Crystal record: Fe9CoPt2 (P2/m)

The starting structure is that of Fe3Pt (P4/mmm), with 1/3 of the Pt replaced by Co in one ordered arrangement.

Method
The geometry is from PBEsol (our DFT code, 420 eV cutoff) under symmetry constraints. Single-point runs followed with LDA (VASP). Values from the machine-learned potential MACE-MPA-0 follow a separate relaxation.

Computing times, on virtual CPUs of a shared Intel Xeon (Granite Rapids) server
Method | k-points | One run
PBEsol (our DFT code) | 6×8×5 | 1.8 min on 8 CPUs
LDA (VASP) | 6×8×5 | not given
MACE-MPA-0 | n/a | under 1 s on 1 CPU
One run is the wall time to compute the 12-atom cell from scratch, at fixed geometry with those k-points, plus any analysis of its bands, orbitals and charges, which differs between methods.

The density of states is a broadened average over interpolated bands, and can be 20% or more from the value at the Fermi level itself. Bulk Fe9CoPt2 was computed with parallel spins. At its relaxed geometry under PBEsol, the lower of two antiparallel starts ends about 50 meV per magnetic atom higher, and no other order was tried.

Structure
The crystal is monoclinic (P2/m). Its primitive cell in extended XYZ format, in Å:
12
Lattice="4.9849 0 0.5888 0 4.0214 0 -1.1403 0 7.0852" pbc="T T T"
Fe 1.591 0 1.299
Fe 0 2.011 0
Fe 4.028 0 1.669
Fe -0.57 0 3.543
Fe 3.03 2.011 2.699
Fe 1.922 0 3.837
Fe 2.253 0 6.374
Fe 0.815 2.011 4.975
Fe -0.184 0 6.005
Co 2.492 2.011 0.294
Pt 0.563 2.011 2.43
Pt 3.282 2.011 5.244

Properties
Property | Method and value
Formation energy (eV/atom) | PBEsol gives −0.015, MACE-MPA-0 gives −0.046
Bulk modulus (GPa) | MACE-MPA-0 gives 207
Density of states within 0.4 eV of E_F (states/eV per atom) | PBEsol gives 0.82, LDA gives 1.04

Stability
At 0 K, MACE-MPA-0 finds no imaginary vibration in a supercell of 48 atoms.